Relaxed structures: Zr3N4

In Zr3N4, one N atom in 16 was replaced by F or Br. All runs used one cell of 28 atoms, in which the atoms and the lattice relaxed.

Zr3N4 (I-43d), relaxed in vdW-DF3-opt2 (Quantum ESPRESSO):
{"group": "I-43d", "cell": {"a": 6.744}, "sites": [["N", "16c", 0.0696, 0.4304, 0.5696], ["Zr", "12b", 0, 0.25, 0.875]]}

Zr3N4 (I-43d), relaxed in r2SCAN+rVV10 (our DFT code):
{"group": "I-43d", "cell": {"a": 6.757}, "sites": [["N", "16c", 0.0661, 0.4339, 0.5661], ["Zr", "12b", 0, 0.25, 0.875]]}

F substituting for N in Zr3N4 (I-43d), 1 in 16, relaxed in r2SCAN (our DFT code):
{"group": "R3", "cell": {"a": 9.52, "c": 12.073}, "sites": [["F", "3a", 0, 0, 0.7876], ["N", "3a", 0, 0, 0.0618], ["N", "3a", 0, 0, 0.3102], ["N", "3a", 0, 0, 0.5592], ["N", "9b", 0.1199, 0.7398, 0.0662], ["N", "9b", 0.1222, 0.3759, 0.8145], ["N", "9b", 0.1253, 0.3789, 0.3143], ["N", "9b", 0.1349, 0.7423, 0.5634], ["Zr", "9b", 0.0469, 0.2132, 0.4602], ["Zr", "9b", 0.0472, 0.8393, 0.2093], ["Zr", "9b", 0.0504, 0.8257, 0.6998], ["Zr", "9b", 0.0539, 0.2204, 0.9662]]}

F substituting for N in Zr3N4 (I-43d), 1 in 16, relaxed in PBEsol (our DFT code):
{"group": "R3", "cell": {"a": 9.455, "c": 11.807}, "sites": [["F", "3a", 0, 0, 0.7982], ["N", "3a", 0, 0, 0.0681], ["N", "3a", 0, 0, 0.319], ["N", "3a", 0, 0, 0.5695], ["N", "9b", 0.1169, 0.3786, 0.8121], ["N", "9b", 0.118, 0.7346, 0.0624], ["N", "9b", 0.1209, 0.3822, 0.3115], ["N", "9b", 0.1277, 0.7342, 0.5595], ["Zr", "9b", 0.0425, 0.8348, 0.2095], ["Zr", "9b", 0.0444, 0.2106, 0.4593], ["Zr", "9b", 0.0473, 0.827, 0.7007], ["Zr", "9b", 0.0474, 0.2189, 0.9667]]}

F substituting for N in Zr3N4 (I-43d), 1 in 16, relaxed in vdW-DF3-opt2 (Quantum ESPRESSO):
{"group": "R3", "cell": {"a": 9.507, "c": 11.895}, "sites": [["F", "3a", 0, 0, 0.797], ["N", "3a", 0, 0, 0.0672], ["N", "3a", 0, 0, 0.318], ["N", "3a", 0, 0, 0.5682], ["N", "9b", 0.1176, 0.3781, 0.8125], ["N", "9b", 0.1183, 0.7355, 0.0631], ["N", "9b", 0.1215, 0.3816, 0.3119], ["N", "9b", 0.1287, 0.7354, 0.56], ["Zr", "9b", 0.0431, 0.8353, 0.2095], ["Zr", "9b", 0.0447, 0.2109, 0.4593], ["Zr", "9b", 0.0479, 0.8269, 0.7005], ["Zr", "9b", 0.0483, 0.219, 0.9665]]}

F substituting for N in Zr3N4 (I-43d), 1 in 16, relaxed in r2SCAN+rVV10 (our DFT code):
{"group": "R3", "cell": {"a": 9.501, "c": 11.982}, "sites": [["F", "3a", 0, 0, 0.7914], ["N", "3a", 0, 0, 0.064], ["N", "3a", 0, 0, 0.313], ["N", "3a", 0, 0, 0.5628], ["N", "9b", 0.1194, 0.7383, 0.0652], ["N", "9b", 0.1205, 0.3766, 0.8137], ["N", "9b", 0.124, 0.3799, 0.3134], ["N", "9b", 0.1329, 0.7398, 0.5621], ["Zr", "9b", 0.0455, 0.8377, 0.2093], ["Zr", "9b", 0.046, 0.2123, 0.4598], ["Zr", "9b", 0.0494, 0.8264, 0.7], ["Zr", "9b", 0.0517, 0.2198, 0.9662]]}

F substituting for N in Zr3N4 (I-43d), 1 in 16, relaxed in HSE06 (our DFT code):
{"group": "R3", "cell": {"a": 9.471, "c": 12.025}, "sites": [["F", "3a", 0, 0, 0.786], ["N", "3a", 0, 0, 0.0653], ["N", "3a", 0, 0, 0.3119], ["N", "3a", 0, 0, 0.5597], ["N", "9b", 0.1193, 0.7396, 0.0662], ["N", "9b", 0.122, 0.3753, 0.8144], ["N", "9b", 0.1252, 0.3787, 0.3141], ["N", "9b", 0.1356, 0.7424, 0.5635], ["Zr", "9b", 0.0471, 0.8401, 0.2089], ["Zr", "9b", 0.0471, 0.2131, 0.46], ["Zr", "9b", 0.0503, 0.8257, 0.6992], ["Zr", "9b", 0.0547, 0.2205, 0.9661]]}

Br substituting for N in Zr3N4 (I-43d), 1 in 16, relaxed in r2SCAN (our DFT code):
{"group": "R3", "cell": {"a": 9.948, "c": 12.184}, "sites": [["Br", "3a", 0, 0, 0.7932], ["N", "3a", 0, 0, 0.0473], ["N", "3a", 0, 0, 0.3111], ["N", "3a", 0, 0, 0.5434], ["N", "9b", 0.1224, 0.3532, 0.317], ["N", "9b", 0.1291, 0.7607, 0.0698], ["N", "9b", 0.1434, 0.7697, 0.5659], ["N", "9b", 0.1474, 0.3809, 0.8169], ["Zr", "9b", 0.0352, 0.7793, 0.7051], ["Zr", "9b", 0.038, 0.2015, 0.462], ["Zr", "9b", 0.0516, 0.2255, 0.9596], ["Zr", "9b", 0.0649, 0.8673, 0.2055]]}

Br substituting for N in Zr3N4 (I-43d), 1 in 16, relaxed in PBEsol (our DFT code):
{"group": "R3", "cell": {"a": 9.62, "c": 11.995}, "sites": [["Br", "3a", 0, 0, 0.8186], ["N", "3a", 0, 0, 0.0635], ["N", "3a", 0, 0, 0.311], ["N", "3a", 0, 0, 0.5583], ["N", "9b", 0.1146, 0.7369, 0.5579], ["N", "9b", 0.1181, 0.3728, 0.3113], ["N", "9b", 0.1202, 0.38, 0.811], ["N", "9b", 0.1241, 0.7406, 0.0619], ["Zr", "9b", 0.0405, 0.8034, 0.7008], ["Zr", "9b", 0.045, 0.2091, 0.4625], ["Zr", "9b", 0.0462, 0.8414, 0.208], ["Zr", "9b", 0.0484, 0.2286, 0.9693]]}

Br substituting for N in Zr3N4 (I-43d), 1 in 16, relaxed in vdW-DF3-opt2 (Quantum ESPRESSO):
{"group": "R3", "cell": {"a": 9.691, "c": 12.079}, "sites": [["Br", "3a", 0, 0, 0.816], ["N", "3a", 0, 0, 0.0618], ["N", "3a", 0, 0, 0.309], ["N", "3a", 0, 0, 0.5559], ["N", "9b", 0.1162, 0.739, 0.5588], ["N", "9b", 0.1185, 0.3709, 0.3116], ["N", "9b", 0.1219, 0.3796, 0.8113], ["N", "9b", 0.1251, 0.7423, 0.0626], ["Zr", "9b", 0.0396, 0.8006, 0.7015], ["Zr", "9b", 0.0449, 0.2089, 0.463], ["Zr", "9b", 0.0473, 0.8429, 0.2078], ["Zr", "9b", 0.0484, 0.2287, 0.969]]}

Br substituting for N in Zr3N4 (I-43d), 1 in 16, relaxed in r2SCAN+rVV10 (our DFT code):
{"group": "R3", "cell": {"a": 9.853, "c": 12.092}, "sites": [["Br", "3a", 0, 0, 0.8007], ["N", "3a", 0, 0, 0.0543], ["N", "3a", 0, 0, 0.3116], ["N", "3a", 0, 0, 0.5493], ["N", "9b", 0.1206, 0.3573, 0.315], ["N", "9b", 0.1276, 0.7546, 0.0678], ["N", "9b", 0.1384, 0.7624, 0.5642], ["N", "9b", 0.1401, 0.3793, 0.8145], ["Zr", "9b", 0.0357, 0.7869, 0.703], ["Zr", "9b", 0.0397, 0.2032, 0.4626], ["Zr", "9b", 0.0514, 0.227, 0.962], ["Zr", "9b", 0.0584, 0.86, 0.2056]]}

Br substituting for N in Zr3N4 (I-43d), 1 in 16, relaxed in HSE06 (our DFT code):
{"group": "R3", "cell": {"a": 9.897, "c": 12.043}, "sites": [["Br", "3a", 0, 0, 0.2046], ["N", "3a", 0, 0, 0.4546], ["N", "3a", 0, 0, 0.6882], ["N", "3a", 0, 0, 0.9489], ["N", "9b", 0.0211, 0.4558, 0.017], ["N", "9b", 0.0356, 0.574, 0.265], ["N", "9b", 0.0414, 0.5665, 0.7688], ["N", "9b", 0.0469, 0.477, 0.5182], ["Zr", "9b", 0.114, 0.7011, 0.9617], ["Zr", "9b", 0.1584, 0.4417, 0.7061], ["Zr", "9b", 0.1682, 0.4653, 0.2038], ["Zr", "9b", 0.1967, 0.1359, 0.7941]]}
